Computed properties of Ge4S2TeSe (Pm)

This crystal was modelled from Ge2STe (Pmc21; itself made from GeTe by substitution) by making a 1 + 1 superlattice of Te and Se (001) planes.

Method
Our DFT code relaxed the cell in rVV10, with our DFT code's soft PAW datasets, plane waves to 420 eV, Gaussian smearing of 0.02 eV. That geometry also served for G0W0@PBE (VASP) and r2SCAN (VASP).

Computing times, on virtual CPUs of a shared Intel Xeon (Granite Rapids) server
Method | k-points | One run
rVV10 (our DFT code) | 7×6×2 | 2.1 min on 1 CPU
r2SCAN (VASP) | 7×6×2 | not given
HSE06@PBE (GPAW) | 4×3×1 | not given
G0W0@PBE (VASP) | 3×3×1 | not given
One run is the wall time to compute the 8-atom cell from scratch, at fixed geometry with those k-points, plus any analysis of its bands, orbitals and charges, which differs between methods.

The G0W0@PBE k-mesh misses a band edge, which was reached by a step of 0.35 eV along the rVV10 bands. Spin-orbit coupling is left out of the properties listed below, though the crystal holds Te. The formation energy's elemental references include the S8 molecule. In rVV10, the conduction edge lies off the points of symmetry and was only roughly located, which at times puts the electron mass 10% or more off. The geometry comes from the rVV10 functional, which tends to make lattice constants too large, by up to about 3%.

Structure
The crystal is monoclinic, Pm (No. 6), with a = 4.581 Å, b = 3.917 Å, c = 11.211 Å, β = 90.3°. Its sites are S 1a (0.752, 0, 0.8570), 1a (0.262, 0, 0.3396); Ge 1a (0.818, 0, 0.6411), 1a (0.144, 0, 0.1259), 1b (0.607, 1/2, 0.3689), 1b (0.409, 1/2, 0.8859); Se 1b (0.764, 1/2, 0.1429); Te 1b (0.244, 1/2, 0.6387).

Properties
Property | Method and value
Band gap (eV) | rVV10 gives 0.80, G0W0@PBE gives 1.13, r2SCAN gives 0.97
Formation energy (eV/atom) | rVV10 gives −0.273
Volume per atom (Å³) | rVV10 gives 25.14
Bulk modulus (GPa) | rVV10 gives 27
Harmonic-mean electron mass (m_e) | rVV10 gives 0.289

In rVV10 the gap is indirect; the valence edge is mainly Te p and Ge p. Local-orbital LDA in the program CP2K disagrees on the volume per atom, giving 21.89 Å³.

Stability
The polar vibrations of monochalcogenides of Ge, Sn or Pb are sensitive to the pseudopotential, the basis and, with a narrow gap or none, the k-mesh. Under one functional, two programs can differ on them by tens of cm⁻¹, and even on whether the cell is stable, so a difference between methods needn't come from the functional. At 0 K, rVV10 finds no imaginary vibration at the zone centre.